Relaxed structures: Ta4MoTe10

In Ta4MoTe10, every Mo atom was replaced by Zr or W. Each began in the structure of Ta4MoTe10, and the atoms and the lattice relaxed within its symmetry.

Ta4ZrTe10 (R3m), relaxed in rVV10:
{"group": "R3m", "cell": {"a": 3.78, "c": 104.719}, "sites": [["Ta", "3a", 0, 0, 0.0002], ["Ta", "3a", 0, 0, 0.3998], ["Ta", "3a", 0, 0, 0.6006], ["Ta", "3a", 0, 0, 0.7994], ["Te", "3a", 0, 0, 0.1152], ["Te", "3a", 0, 0, 0.1501], ["Te", "3a", 0, 0, 0.3161], ["Te", "3a", 0, 0, 0.3509], ["Te", "3a", 0, 0, 0.515], ["Te", "3a", 0, 0, 0.5519], ["Te", "3a", 0, 0, 0.7156], ["Te", "3a", 0, 0, 0.7505], ["Te", "3a", 0, 0, 0.9165], ["Te", "3a", 0, 0, 0.9514], ["Zr", "3a", 0, 0, 0.2002]]}

Ta4WTe10 (R3m), relaxed in rVV10:
{"group": "R3m", "cell": {"a": 3.713, "c": 104.796}, "sites": [["Ta", "3a", 0, 0, 0.0001], ["Ta", "3a", 0, 0, 0.1996], ["Ta", "3a", 0, 0, 0.4003], ["Ta", "3a", 0, 0, 0.5999], ["Te", "3a", 0, 0, 0.0493], ["Te", "3a", 0, 0, 0.0846], ["Te", "3a", 0, 0, 0.2489], ["Te", "3a", 0, 0, 0.2842], ["Te", "3a", 0, 0, 0.4498], ["Te", "3a", 0, 0, 0.4838], ["Te", "3a", 0, 0, 0.6491], ["Te", "3a", 0, 0, 0.6844], ["Te", "3a", 0, 0, 0.8487], ["Te", "3a", 0, 0, 0.884], ["W", "3a", 0, 0, 0.8001]]}
